Relaxed structures: RuRh

Films of RuRh with (11-20) faces were cut to different thicknesses. Each has the bulk's composition, and bare surfaces. Indices refer to the conventional cell of the ordered crystal (R-3m). On the cubic axes of the simpler crystal in which Ru and Rh aren't told apart, (11-20) is of the type {110}. The in-plane lattice was held at the bulk's, and all atoms relaxed.

The (11-20) surface of RuRh (R-3m), 4.0 Å film, relaxed in PBEsol (Quantum ESPRESSO):
6
Lattice="4.6329 0.0046 0 -1.5349 4.3494 0 0 0 15.6658" pbc="T T F"
Ru 2.316 0.002 6.632
Rh -0.767 2.175 6.596
Rh 0 0 7.833
Ru 1.549 2.177 7.833
Ru 2.316 0.002 9.034
Rh -0.767 2.175 9.07

The (11-20) surface of RuRh (R-3m), 5.3 Å film, relaxed in PBEsol (Quantum ESPRESSO):
8
Lattice="4.6329 0.0046 0 -1.5349 4.3494 0 0 0 16.9987" pbc="T T F"
Rh -0.767 2.175 6.605
Ru 2.316 0.002 6.716
Rh 0 0 7.707
Ru 1.549 2.177 7.747
Ru 2.316 0.002 9.252
Rh -0.767 2.175 9.292
Ru 1.549 2.177 10.283
Rh 0 0 10.393

The (11-20) surface of RuRh (R-3m), 5.3 Å film, relaxed in PBE (SIESTA):
8
Lattice="4.691 0.0037 0 -1.5551 4.4066 0 0 0 16.9987" pbc="T T F"
Rh -0.778 2.203 6.566
Ru 2.345 0.002 6.686
Rh 0 0 7.709
Ru 1.568 2.205 7.739
Ru 2.345 0.002 9.259
Rh -0.778 2.203 9.29
Ru 1.568 2.205 10.313
Rh 0 0 10.433

The (11-20) surface of RuRh (R-3m), 6.7 Å film, relaxed in PBEsol (Quantum ESPRESSO):
10
Lattice="4.6329 0.0046 0 -1.5349 4.3494 0 0 0 18.3315" pbc="T T F"
Rh -0.767 2.175 6.594
Ru 2.316 0.002 6.671
Rh 0 0 7.759
Ru 1.549 2.177 7.792
Ru 2.316 0.002 9.166
Rh -0.767 2.175 9.166
Ru 1.549 2.177 10.54
Rh 0 0 10.573
Ru 2.316 0.002 11.661
Rh -0.767 2.175 11.737

The (11-20) surface of RuRh (R-3m), 8.0 Å film, relaxed in PBEsol (Quantum ESPRESSO):
12
Lattice="4.6329 0.0046 0 -1.5349 4.3494 0 0 0 19.6644" pbc="T T F"
Rh -0.767 2.175 6.579
Ru 2.316 0.002 6.693
Rh 0 0 7.823
Ru 1.549 2.177 7.784
Rh -0.767 2.175 9.14
Ru 2.316 0.002 9.197
Rh 0 0 10.524
Ru 1.549 2.177 10.467
Rh -0.767 2.175 11.842
Ru 2.316 0.002 11.881
Ru 1.549 2.177 12.972
Rh 0 0 13.085

The (11-20) surface of RuRh (R-3m), 8.0 Å film, relaxed in PBE (SIESTA):
12
Lattice="4.691 0.0037 0 -1.5551 4.4066 0 0 0 19.6644" pbc="T T F"
Rh -0.778 2.203 6.532
Ru 2.345 0.002 6.648
Rh 0 0 7.791
Ru 1.568 2.205 7.764
Rh -0.778 2.203 9.131
Ru 2.345 0.002 9.192
Rh 0 0 10.533
Ru 1.568 2.205 10.472
Ru 2.345 0.002 11.901
Rh -0.778 2.203 11.873
Ru 1.568 2.205 13.016
Rh 0 0 13.132
